Relaxed structures: AgCuSn

In AgCuSn at 16 GPa, every Sn atom was replaced by Al or Au. Each began in the structure of AgCuSn, and the atoms and the lattice relaxed at 16 GPa within its symmetry.

AgCuSn (I4mm), at 16 GPa, relaxed in PBE+rVV10L (VASP):
{"group": "I4mm", "cell": {"a": 3.376, "c": 8.297}, "sites": [["Ag", "2a", 0, 0, 0.007], ["Cu", "2a", 0, 0, 0.6636], ["Sn", "2a", 0, 0, 0.3294]]}

AgCuAl (I4mm), at 16 GPa, relaxed in r2SCAN (VASP):
{"group": "I4mm", "cell": {"a": 3.018, "c": 8.541}, "sites": [["Ag", "2a", 0, 0, 0.0002], ["Al", "2a", 0, 0, 0.3215], ["Cu", "2a", 0, 0, 0.6784]]}

AgCuAl (I4mm), at 16 GPa, relaxed in PBEsol (Quantum ESPRESSO):
{"group": "I4mm", "cell": {"a": 3.017, "c": 8.437}, "sites": [["Ag", "2a", 0, 0, 0], ["Al", "2a", 0, 0, 0.3221], ["Cu", "2a", 0, 0, 0.6779]]}

AgCuAl (I4mm), at 16 GPa, relaxed in PBE+rVV10L (VASP):
{"group": "I4mm", "cell": {"a": 3.038, "c": 8.541}, "sites": [["Ag", "2a", 0, 0, 0.9999], ["Al", "2a", 0, 0, 0.3218], ["Cu", "2a", 0, 0, 0.6783]]}

AgCuAu (I4mm), at 16 GPa, relaxed in r2SCAN (VASP) (doubtful):
{"group": "I4mm", "cell": {"a": 2.803, "c": 10.778}, "sites": [["Ag", "2a", 0, 0, 0.0105], ["Au", "2a", 0, 0, 0.3229], ["Cu", "2a", 0, 0, 0.6667]]}

AgCuAu (I4mm), at 16 GPa, relaxed in PBEsol (Quantum ESPRESSO):
{"group": "I4mm", "cell": {"a": 2.767, "c": 10.792}, "sites": [["Ag", "2a", 0, 0, 0.0099], ["Au", "2a", 0, 0, 0.3235], ["Cu", "2a", 0, 0, 0.6665]]}

AgCuAu (I4mm), at 16 GPa, relaxed in PBE+rVV10L (VASP):
{"group": "I4mm", "cell": {"a": 2.797, "c": 10.91}, "sites": [["Ag", "2a", 0, 0, 0.0099], ["Au", "2a", 0, 0, 0.3236], ["Cu", "2a", 0, 0, 0.6665]]}
